Relaxed structures: ZnS

Biaxial strain was applied to ZnS in the (0001) plane. Positive strain is tensile. The atoms and the rest of the lattice relaxed, so that the only stress is the imposed one.

ZnS (P63mc), -1% biaxial strain in the (0001) plane, relaxed in PBEsol (Quantum ESPRESSO):
{"group": "P6_3mc", "cell": {"a": 3.741, "c": 6.242}, "sites": [["S", "2b", "1/3", "2/3", 0.373], ["Zn", "2b", "1/3", "2/3", 0.002]]}

ZnS (P63mc), -1% biaxial strain in the (0001) plane, relaxed in PBEsol+D3 (GPAW):
{"group": "P6_3mc", "cell": {"a": 3.711, "c": 6.187}, "sites": [["S", "2b", "1/3", "2/3", 0.3729], ["Zn", "2b", "1/3", "2/3", 0.0021]]}

ZnS (P63mc), -2% biaxial strain in the (0001) plane, relaxed in PBEsol+D3 (GPAW):
{"group": "P6_3mc", "cell": {"a": 3.674, "c": 6.228}, "sites": [["S", "2b", "1/3", "2/3", 0.3711], ["Zn", "2b", "1/3", "2/3", 0.0039]]}

ZnS (P63mc), -2% biaxial strain in the (0001) plane, relaxed in r2SCAN (VASP):
{"group": "P6_3mc", "cell": {"a": 3.73, "c": 6.316}, "sites": [["S", "2b", "1/3", "2/3", 0.3716], ["Zn", "2b", "1/3", "2/3", 0.0034]]}

ZnS (P63mc), -3% biaxial strain in the (0001) plane, relaxed in PBEsol (Quantum ESPRESSO):
{"group": "P6_3mc", "cell": {"a": 3.665, "c": 6.327}, "sites": [["S", "2b", "1/3", "2/3", 0.3695], ["Zn", "2b", "1/3", "2/3", 0.0055]]}

ZnS (P63mc), -3% biaxial strain in the (0001) plane, relaxed in PBEsol+D3 (GPAW):
{"group": "P6_3mc", "cell": {"a": 3.636, "c": 6.27}, "sites": [["S", "2b", "1/3", "2/3", 0.3693], ["Zn", "2b", "1/3", "2/3", 0.0057]]}

ZnS (P63mc), -3% biaxial strain in the (0001) plane, relaxed in r2SCAN (VASP):
{"group": "P6_3mc", "cell": {"a": 3.692, "c": 6.356}, "sites": [["S", "2b", "1/3", "2/3", 0.3699], ["Zn", "2b", "1/3", "2/3", 0.0051]]}

ZnS (P63mc), -3% biaxial strain in the (0001) plane, other dimensions held, relaxed in PBEsol (Quantum ESPRESSO):
{"group": "P6_3mc", "cell": {"a": 3.665, "c": 6.202}, "sites": [["S", "2b", "1/3", "2/3", 0.3712], ["Zn", "2b", "1/3", "2/3", 0.0038]]}

ZnS (P63mc), -3% biaxial strain in the (0001) plane, other dimensions held, relaxed in PBEsol+D3 (GPAW):
{"group": "P6_3mc", "cell": {"a": 3.636, "c": 6.147}, "sites": [["S", "2b", "1/3", "2/3", 0.3711], ["Zn", "2b", "1/3", "2/3", 0.0039]]}

ZnS (P63mc), -3% biaxial strain in the (0001) plane, other dimensions held, relaxed in r2SCAN (VASP):
{"group": "P6_3mc", "cell": {"a": 3.692, "c": 6.241}, "sites": [["S", "2b", "1/3", "2/3", 0.3713], ["Zn", "2b", "1/3", "2/3", 0.0037]]}
